Relaxed structures: W3VCrN5

Hydrostatic pressure was applied to W3VCrN5. The atoms and the lattice relaxed at each pressure.

W3VCrN5 (R3m), spin-polarized, not the ground state, unstable to distortion according to a learned potential, relaxed in PBEsol:
{"group": "R3m", "cell": {"a": 2.841, "c": 40.427}, "sites": [["Cr", "3a", 0, 0, 0.0986], ["N", "3a", 0, 0, 0.1999], ["N", "3a", 0, 0, 0.4021], ["N", "3a", 0, 0, 0.6039], ["N", "3a", 0, 0, 0.7953], ["N", "3a", 0, 0, 0.9988], ["V", "3a", 0, 0, 0.3017], ["W", "3a", 0, 0, 0.4964], ["W", "3a", 0, 0, 0.7005], ["W", "3a", 0, 0, 0.9028]]}

W3VCrN5 (R3m), at 1.5 GPa, spin-polarized, not the ground state, relaxed in PBEsol:
{"group": "R3m", "cell": {"a": 2.836, "c": 40.385}, "sites": [["Cr", "3a", 0, 0, 0.9014], ["N", "3a", 0, 0, 0.0012], ["N", "3a", 0, 0, 0.2047], ["N", "3a", 0, 0, 0.3961], ["N", "3a", 0, 0, 0.5979], ["N", "3a", 0, 0, 0.8001], ["V", "3a", 0, 0, 0.6983], ["W", "3a", 0, 0, 0.0972], ["W", "3a", 0, 0, 0.2995], ["W", "3a", 0, 0, 0.5036]]}

W3VCrN5 (R3m), at 3 GPa, spin-polarized, not the ground state, relaxed in PBEsol:
{"group": "R3m", "cell": {"a": 2.832, "c": 40.329}, "sites": [["Cr", "3a", 0, 0, 0.9014], ["N", "3a", 0, 0, 0.0012], ["N", "3a", 0, 0, 0.2048], ["N", "3a", 0, 0, 0.3961], ["N", "3a", 0, 0, 0.5978], ["N", "3a", 0, 0, 0.8001], ["V", "3a", 0, 0, 0.6983], ["W", "3a", 0, 0, 0.0972], ["W", "3a", 0, 0, 0.2995], ["W", "3a", 0, 0, 0.5036]]}

W3VCrN5 (R3m), at 4.5 GPa, spin-polarized, not the ground state, relaxed in PBEsol:
{"group": "R3m", "cell": {"a": 2.828, "c": 40.271}, "sites": [["Cr", "3a", 0, 0, 0.9014], ["N", "3a", 0, 0, 0.0013], ["N", "3a", 0, 0, 0.2048], ["N", "3a", 0, 0, 0.396], ["N", "3a", 0, 0, 0.5978], ["N", "3a", 0, 0, 0.8002], ["V", "3a", 0, 0, 0.6983], ["W", "3a", 0, 0, 0.0972], ["W", "3a", 0, 0, 0.2995], ["W", "3a", 0, 0, 0.5036]]}
